Relaxed structures: Rb2HgSnTe4

In Rb2HgSnTe4, one Rb atom in 8 was replaced by Ca, Sr or Cs. All runs used one cell of 32 atoms, in which the atoms and the lattice relaxed.

Rb2HgSnTe4 (I-42m), relaxed in PBEsol (VASP):
{"group": "I-42m", "cell": {"a": 8.754, "c": 7.369}, "sites": [["Hg", "2a", 0, 0, 0], ["Rb", "4c", 0, 0.5, 0], ["Sn", "2b", 0, 0, 0.5], ["Te", "8i", 0.1738, 0.1738, 0.7399]]}

Rb2HgSnTe4 (I-42m), relaxed in PBE0 (VASP):
{"group": "I-42m", "cell": {"a": 8.896, "c": 7.466}, "sites": [["Hg", "2a", 0, 0, 0], ["Rb", "4c", 0, 0.5, 0], ["Sn", "2b", 0, 0, 0.5], ["Te", "8i", 0.1692, 0.1692, 0.7375]]}

Rb2HgSnTe4 (I-42m), relaxed in HSE06 (VASP):
{"group": "I-42m", "cell": {"a": 8.95, "c": 7.498}, "sites": [["Hg", "2a", 0, 0, 0], ["Rb", "4c", 0, 0.5, 0], ["Sn", "2b", 0, 0, 0.5], ["Te", "8i", 0.1678, 0.1678, 0.7373]]}

Ca substituting for Rb in Rb2HgSnTe4 (I-42m), 1 in 8, relaxed in PBEsol (VASP):
32
Lattice="0.0227 -8.56 7.3407 -8.5861 -0.002 7.3117 -8.6321 0.0014 -7.3657" pbc="T T T"
Rb -8.62 -4.233 -3.702
Sn -8.621 -0.017 -3.703
Rb -4.314 -0.028 -3.58
Te -5.841 -2.761 -1.755
Te -10.282 -1.451 -1.802
Rb -8.615 -4.31 -0.034
Ca -12.908 0 -0.049
Te -11.438 -2.596 1.606
Te -5.767 -5.972 1.663
Te -2.77 -2.761 1.716
Te -15.548 -1.453 1.706
Te -7.075 -1.556 1.818
Te -10.151 -6.999 1.864
Rb -4.298 -0.029 3.538
Hg -12.879 -4.251 3.624
Rb -8.592 -4.276 3.636
Hg -4.32 -4.251 3.648
Sn -8.596 -0.039 3.635
Te -15.585 -7.11 5.427
Te -7.045 -7.001 5.413
Te -10.12 -1.557 5.449
Te -2.762 -5.789 5.535
Te -11.427 -5.97 5.603
Te -5.757 -2.593 5.671
Hg -8.524 -8.533 7.289
Rb -4.28 -8.535 7.319
Sn -12.89 -4.309 7.292
Rb -8.582 -4.311 7.306
Sn -4.281 -4.288 7.319
Hg -0.043 -8.534 7.352
Te -5.802 -5.789 9.101
Te -10.197 -7.11 9.165

Sr substituting for Rb in Rb2HgSnTe4 (I-42m), 1 in 8, relaxed in PBEsol (VASP):
{"group": "F222", "cell": {"a": 14.71, "b": 17.227, "c": 17.251}, "sites": [["Hg", "8g", 0, 0, 0.2477], ["Hg", "8h", 0.25, 0.25, 0.0005], ["Rb", "4a", 0, 0, 0], ["Rb", "4c", 0.25, 0.25, 0.25], ["Rb", "4d", 0.25, 0.25, 0.75], ["Rb", "8e", 0.2416, 0, 0], ["Rb", "8j", 0.0002, 0.25, 0.75], ["Sn", "8f", 0, 0.2496, 0.5], ["Sn", "8i", 0.25, 0.0013, 0.75], ["Sr", "4b", 0, 0, 0.5], ["Te", "16k", 0.1164, 0.1547, 0.5858], ["Te", "16k", 0.1193, 0.1617, 0.089], ["Te", "16k", 0.1255, 0.0855, 0.3437], ["Te", "16k", 0.1272, 0.0905, 0.8387]]}

Sr substituting for Rb in Rb2HgSnTe4 (I-42m), 1 in 8, relaxed in HSE06 (VASP):
{"group": "F222", "cell": {"a": 14.958, "b": 17.548, "c": 17.634}, "sites": [["Hg", "8g", 0, 0, 0.2481], ["Hg", "8h", 0.25, 0.25, 0.0018], ["Rb", "4a", 0, 0, 0], ["Rb", "4c", 0.25, 0.25, 0.25], ["Rb", "4d", 0.25, 0.25, 0.75], ["Rb", "8e", 0.2408, 0, 0], ["Rb", "8j", 0.0005, 0.25, 0.75], ["Sn", "8f", 0, 0.248, 0.5], ["Sn", "8i", 0.25, 0.0017, 0.75], ["Sr", "4b", 0, 0, 0.5], ["Te", "16k", 0.1157, 0.1563, 0.5826], ["Te", "16k", 0.1172, 0.1651, 0.0861], ["Te", "16k", 0.1277, 0.0824, 0.3408], ["Te", "16k", 0.1285, 0.0878, 0.8357]]}

Cs substituting for Rb in Rb2HgSnTe4 (I-42m), 1 in 8, relaxed in PBEsol (VASP):
{"group": "F222", "cell": {"a": 14.772, "b": 17.566, "c": 17.597}, "sites": [["Cs", "4c", 0.25, 0.25, 0.25], ["Hg", "8f", 0, 0.2488, 0.5], ["Hg", "8i", 0.25, 0.0003, 0.25], ["Rb", "4a", 0, 0, 0], ["Rb", "4b", 0, 0, 0.5], ["Rb", "4d", 0.25, 0.25, 0.75], ["Rb", "8e", 0.2499, 0, 0.5], ["Rb", "8j", 0, 0.25, 0.25], ["Sn", "8g", 0, 0, 0.25], ["Sn", "8h", 0.25, 0.25, 0.5005], ["Te", "16k", 0.1193, 0.0855, 0.3373], ["Te", "16k", 0.1198, 0.0864, 0.8364], ["Te", "16k", 0.1292, 0.1626, 0.0844], ["Te", "16k", 0.1302, 0.1632, 0.5867]]}

Cs substituting for Rb in Rb2HgSnTe4 (I-42m), 1 in 8, relaxed in PBE0 (VASP):
{"group": "F222", "cell": {"a": 14.96, "b": 17.847, "c": 17.903}, "sites": [["Cs", "4c", 0.25, 0.25, 0.25], ["Hg", "8f", 0, 0.2491, 0.5], ["Hg", "8i", 0.25, 0.0001, 0.75], ["Rb", "4a", 0, 0, 0], ["Rb", "4b", 0, 0, 0.5], ["Rb", "4d", 0.25, 0.25, 0.75], ["Rb", "8e", 0.2499, 0, 0.5], ["Rb", "8j", 0.0003, 0.25, 0.75], ["Sn", "8g", 0, 0, 0.25], ["Sn", "8h", 0.25, 0.25, 0.5006], ["Te", "16k", 0.1183, 0.0832, 0.3348], ["Te", "16k", 0.1185, 0.0842, 0.8341], ["Te", "16k", 0.1306, 0.1649, 0.0821], ["Te", "16k", 0.1313, 0.1655, 0.5844]]}

Cs substituting for Rb in Rb2HgSnTe4 (I-42m), 1 in 8, relaxed in HSE06 (VASP):
{"group": "F222", "cell": {"a": 15.024, "b": 17.971, "c": 17.996}, "sites": [["Cs", "4c", 0.25, 0.25, 0.25], ["Hg", "8f", 0, 0.2492, 0.5], ["Hg", "8i", 0.25, 0, 0.25], ["Rb", "4a", 0, 0, 0], ["Rb", "4b", 0, 0, 0.5], ["Rb", "4d", 0.25, 0.25, 0.75], ["Rb", "8e", 0.2498, 0, 0.5], ["Rb", "8j", 0.0004, 0.25, 0.75], ["Sn", "8g", 0, 0, 0.2501], ["Sn", "8h", 0.25, 0.25, 0.5008], ["Te", "16k", 0.1182, 0.0827, 0.3342], ["Te", "16k", 0.1184, 0.0835, 0.8334], ["Te", "16k", 0.1309, 0.1655, 0.0814], ["Te", "16k", 0.1313, 0.1662, 0.5839]]}
